Relaxed structures: GeBiF5

In GeBiF5, every Bi atom was replaced by In or Sb. Each began in the structure of GeBiF5, and the atoms and the lattice relaxed within its symmetry.

GeBiF5 (C2/c), relaxed in r2SCAN:
{"group": "C2/c", "cell": {"a": 8.764, "b": 7.375, "c": 8.631, "beta": 109.61}, "sites": [["Bi", "4a", 0, 0, 0], ["F", "4e", 0, 0.09, 0.75], ["F", "8f", 0.0559, 0.2858, 0.1219], ["F", "8f", 0.2361, 0.4324, 0.4155], ["Ge", "4e", 0, 0.4689, 0.25]]}

GeInF5 (C2/c), relaxed in PBEsol (doubtful: it relaxed to a cell whose proportions differ from the given one's by over 8%):
{"group": "C2/c", "cell": {"a": 8.554, "b": 7.132, "c": 7.944, "beta": 110.36}, "sites": [["F", "4e", 0, 0.092, 0.75], ["F", "8f", 0.049, 0.2795, 0.1024], ["F", "8f", 0.2491, 0.0572, 0.5779], ["Ge", "4e", 0, 0.4712, 0.25], ["In", "4a", 0, 0, 0]]}

GeSbF5 (C2/c), unstable to distortion according to a learned potential, relaxed in PBEsol (doubtful: two programs disagree under PBEsol):
{"group": "C2/c", "cell": {"a": 9.181, "b": 7.286, "c": 8.449, "beta": 113.22}, "sites": [["F", "4e", 0, 0.0862, 0.75], ["F", "8f", 0.0282, 0.2921, 0.1001], ["F", "8f", 0.2482, 0.4551, 0.3973], ["Ge", "4e", 0, 0.478, 0.25], ["Sb", "4a", 0, 0, 0]]}

GeInF5 (C2/c), held on the lattice of GeBiF5, relaxed in r2SCAN (doubtful: two programs disagree under PBEsol):
{"group": "C2/c", "cell": {"a": 8.763, "b": 7.375, "c": 8.631, "beta": 109.59}, "sites": [["F", "4e", 0, 0.0604, 0.75], ["F", "8f", 0.0385, 0.271, 0.107], ["F", "8f", 0.2414, 0.056, 0.5882], ["Ge", "4e", 0, 0.4483, 0.25], ["In", "4a", 0, 0, 0]]}

GeInF5 (C2/c), held on the lattice of GeBiF5, relaxed in PBEsol (doubtful: two programs disagree under PBEsol):
{"group": "C2/c", "cell": {"a": 9.263, "b": 7.378, "c": 8.63, "beta": 113.02}, "sites": [["F", "4e", 0, 0.0606, 0.75], ["F", "8f", 0.0202, 0.2761, 0.0949], ["F", "8f", 0.2386, 0.0348, 0.6043], ["Ge", "4e", 0, 0.4518, 0.25], ["In", "4a", 0, 0, 0]]}
